Relaxed structures: In2Ga2S3Se

In In2Ga2S3Se, every In atom was replaced by Cu, Hg or Tl. Each began in the structure of In2Ga2S3Se, and the atoms and the lattice relaxed within its symmetry.

In2Ga2S3Se (Cm), relaxed in r2SCAN+rVV10:
{"group": "Cm", "cell": {"a": 16.273, "b": 3.756, "c": 6.528, "beta": 97.58}, "sites": [["Ga", "2a", 0.0873, 0.5, 0.5357], ["Ga", "2a", 0.4103, 0.5, 0.9668], ["In", "2a", 0.0725, 0, 0.0183], ["In", "2a", 0.4249, 0, 0.4784], ["S", "2a", 0.1503, 0.5, 0.8736], ["S", "2a", 0.3472, 0.5, 0.6269], ["S", "2a", 0.3504, 0, 0.1082], ["Se", "2a", 0.1572, 0, 0.3921]]}

Cu2Ga2S3Se (Cm), unstable to distortion according to a learned potential, relaxed in rVV10:
{"group": "Cm", "cell": {"a": 12.113, "b": 3.846, "c": 6.81, "beta": 95.22}, "sites": [["Cu", "2a", 0.1515, 0.5, 0.5442], ["Cu", "2a", 0.3417, 0.5, 0.9692], ["Ga", "2a", 0.0555, 0, 0.0355], ["Ga", "2a", 0.4476, 0, 0.4539], ["S", "2a", 0.1186, 0, 0.3692], ["S", "2a", 0.1383, 0.5, 0.8901], ["S", "2a", 0.3859, 0, 0.1253], ["Se", "2a", 0.3609, 0.5, 0.6126]]}

Hg2Ga2S3Se (Cm), relaxed in rVV10:
{"group": "Cm", "cell": {"a": 16.282, "b": 3.894, "c": 6.969, "beta": 115.25}, "sites": [["Ga", "2a", 0.1025, 0, 0.1039], ["Ga", "2a", 0.3997, 0, 0.3884], ["Hg", "2a", 0.0776, 0.5, 0.5661], ["Hg", "2a", 0.4257, 0.5, 0.9458], ["S", "2a", 0.1542, 0.5, 0.9924], ["S", "2a", 0.1624, 0, 0.4674], ["S", "2a", 0.3378, 0, 0.0281], ["Se", "2a", 0.34, 0.5, 0.5079]]}

Tl2Ga2S3Se (Cm), relaxed in rVV10:
{"group": "Cm", "cell": {"a": 17.313, "b": 3.848, "c": 6.682, "beta": 103.82}, "sites": [["Ga", "2a", 0.1704, 0, 0.072], ["Ga", "2a", 0.3259, 0, 0.417], ["S", "2a", 0.0987, 0.5, 0.932], ["S", "2a", 0.194, 0, 0.4322], ["S", "2a", 0.3034, 0, 0.0573], ["Se", "2a", 0.4065, 0.5, 0.5737], ["Tl", "2a", 0.0659, 0.5, 0.4687], ["Tl", "2a", 0.4352, 0.5, 0.0471]]}

Hg2Ga2S3Se (Cm), held on the lattice of In2Ga2S3Se, relaxed in r2SCAN+rVV10:
{"group": "Cm", "cell": {"a": 16.273, "b": 3.757, "c": 6.526, "beta": 97.56}, "sites": [["Ga", "2a", 0.1014, 0.5, 0.5467], ["Ga", "2a", 0.3954, 0.5, 0.9564], ["Hg", "2a", 0.0554, 0, 0.0079], ["Hg", "2a", 0.4425, 0, 0.4907], ["S", "2a", 0.144, 0.5, 0.8828], ["S", "2a", 0.353, 0.5, 0.6191], ["S", "2a", 0.3541, 0, 0.1169], ["Se", "2a", 0.1543, 0, 0.3796]]}

Hg2Ga2S3Se (Cm), held on the lattice of In2Ga2S3Se, relaxed in rVV10:
{"group": "Cm", "cell": {"a": 16.233, "b": 3.839, "c": 6.667, "beta": 97.68}, "sites": [["Ga", "2a", 0.1053, 0.5, 0.5493], ["Ga", "2a", 0.3909, 0.5, 0.9539], ["Hg", "2a", 0.0564, 0, 0.0109], ["Hg", "2a", 0.4418, 0, 0.4881], ["S", "2a", 0.1479, 0.5, 0.8845], ["S", "2a", 0.3487, 0, 0.1142], ["S", "2a", 0.3489, 0.5, 0.6171], ["Se", "2a", 0.1601, 0, 0.3819]]}
